Relaxed structures: Al6PAs2Sb3

One point defect at a time was put into Al6PAs2Sb3: As vacancy (site 1 of 2); As-on-Al antisite (site 4 of 6); Al vacancy (site 5 of 6). The perfect cell has 48 atoms. Its lattice was held, and the atoms relaxed.

A neutral As vacancy (site 1 of 2) in Al6PAs2Sb3 (Pm), 48-atom cell, spin-polarized, relaxed in PBEsol:
47
Lattice="7.1973 8.3183 0.0041 7.1973 -8.3183 0.0041 7.1915 0 -10.1795" pbc="T T T"
P 7.261 0 -10.155
Al 13.338 -6.201 -9.551
Al 13.338 6.201 -9.551
Al 16.674 -4.085 -9.466
Al 16.678 0 -9.474
Al 16.674 4.085 -9.466
Al 13.343 -2.014 -9.334
Al 9.521 0 -9.269
Al 13.343 2.014 -9.334
Sb 13.157 -6.226 -6.921
Sb 13.157 6.226 -6.921
Sb 9.515 -4.19 -6.779
Sb 16.729 0 -6.788
Sb 9.515 4.19 -6.779
Sb 13.037 -1.858 -6.623
Sb 9.579 0 -6.606
Sb 13.037 1.858 -6.623
Al 11.99 -4.141 -5.877
Al 4.781 0 -5.893
Al 11.99 4.141 -5.877
Al 8.283 -2.096 -5.777
Al 15.483 -2.055 -5.754
Al 8.283 2.096 -5.777
Al 15.483 2.055 -5.754
Al 11.679 0 -4.945
As 12.05 -4.175 -3.412
As 4.828 0 -3.419
As 12.05 4.175 -3.412
As 8.412 -6.177 -3.279
As 8.335 -2.079 -3.32
As 8.335 2.079 -3.32
As 8.412 6.177 -3.279
Al 10.85 -1.977 -3.031
Al 10.85 1.977 -3.031
Al 10.856 -6.232 -2.664
Al 10.856 6.232 -2.664
Al 7.184 0 -2.489
Al 7.177 -4.106 -2.437
Al 7.177 4.106 -2.437
Al 15.027 0 -2.241
Sb 10.854 -2.027 -0.321
Sb 10.854 2.027 -0.321
P 7.2 0 -0.061
P 7.196 -4.094 -0.028
Sb 3.636 -2.086 -0.032
Sb 3.636 2.086 -0.032
P 7.196 4.094 -0.028

A neutral As-on-Al antisite (site 4 of 6) in Al6PAs2Sb3 (Pm), 48-atom cell, relaxed in PBEsol:
48
Lattice="7.1973 8.3183 0.0041 7.1973 -8.3183 0.0041 7.1915 0 -10.1795" pbc="T T T"
Al 13.29 -6.243 -9.5
Al 13.404 -2.082 -9.469
Al 13.404 2.082 -9.469
Al 13.29 6.243 -9.5
Al 16.6 -4.203 -9.381
As 9.386 0 -9.363
Al 16.628 0 -9.396
Al 16.6 4.203 -9.381
Sb 13.244 -6.245 -6.857
Sb 13.244 6.245 -6.857
Sb 13.254 -2.091 -6.836
Sb 13.254 2.091 -6.836
Sb 9.575 -4.155 -6.73
Sb 16.764 0 -6.731
Sb 9.575 4.155 -6.73
Sb 9.63 0 -6.607
Al 12.035 -4.169 -5.853
Al 4.83 0 -5.869
Al 12.035 4.169 -5.853
Al 12.089 0 -5.831
Al 8.373 -2.089 -5.711
Al 15.588 -2.084 -5.705
Al 8.373 2.089 -5.711
Al 15.588 2.084 -5.705
As 12.021 -4.162 -3.381
As 4.836 0 -3.4
As 12.017 0 -3.385
As 12.021 4.162 -3.381
As 8.36 -6.244 -3.259
As 8.348 -2.087 -3.263
As 8.348 2.087 -3.263
As 8.36 6.244 -3.259
Al 10.795 -6.255 -2.692
Al 10.785 -2.081 -2.691
Al 10.785 2.081 -2.691
Al 10.795 6.255 -2.692
Al 7.188 -4.166 -2.47
Al 7.196 0 -2.48
Al 14.357 0 -2.489
Al 7.188 4.166 -2.47
P 7.179 -4.189 -0.067
Sb 3.679 -2.09 -0.063
Sb 10.759 -2.116 -0.062
P 7.199 0 -0.075
P 14.189 0 -0.141
Sb 3.679 2.09 -0.063
Sb 10.759 2.116 -0.062
P 7.179 4.189 -0.067

A neutral Al vacancy (site 5 of 6) in Al6PAs2Sb3 (Pm), 48-atom cell, relaxed in PBEsol:
47
Lattice="7.1973 8.3183 0.0041 7.1973 -8.3183 0.0041 7.1915 0 -10.1795" pbc="T T T"
Al 13.409 -6.239 -9.452
Al 13.345 -2.07 -9.481
Al 13.338 2.08 -9.49
Al 13.345 6.229 -9.481
Al 16.581 -4.166 -9.392
Al 9.384 0.007 -9.396
Al 16.636 0.003 -9.374
Al 16.636 4.156 -9.374
Sb 13.183 -2.005 -6.821
Sb 6.625 2.08 -6.782
Sb 13.192 2.08 -6.836
Sb 13.183 6.164 -6.821
Sb 9.689 -4.173 -6.711
Sb 16.886 0.014 -6.707
Sb 9.253 0.259 -6.726
Sb 9.253 3.9 -6.726
Al 12.211 -4.236 -5.821
Al 5.014 0.077 -5.825
Al 11.817 0.07 -5.837
Al 11.817 4.089 -5.837
Al 8.376 -2.064 -5.722
Al 15.573 -2.096 -5.718
Al 15.557 2.08 -5.703
As 8.349 2.08 -3.493
As 12.077 -4.174 -3.362
As 4.88 0.015 -3.366
As 11.969 0.016 -3.377
As 11.969 4.143 -3.377
As 8.351 -6.239 -3.263
As 8.352 -2.057 -3.271
As 8.352 6.216 -3.271
Al 10.808 -6.239 -2.699
Al 10.788 -2.103 -2.697
Al 10.674 2.08 -2.66
Al 10.788 6.262 -2.697
Al 7.167 -4.142 -2.519
Al 14.364 -0.017 -2.515
Al 7.275 0.105 -2.464
Al 7.275 4.054 -2.464
P 7.165 -4.145 -0.113
Sb 3.601 -2.065 -0.056
Sb 10.798 -2.094 -0.052
P 14.362 -0.014 -0.109
Sb 3.591 2.08 -0.075
P 7.203 0.003 -0.048
Sb 10.846 2.08 -0.007
P 7.203 4.156 -0.048
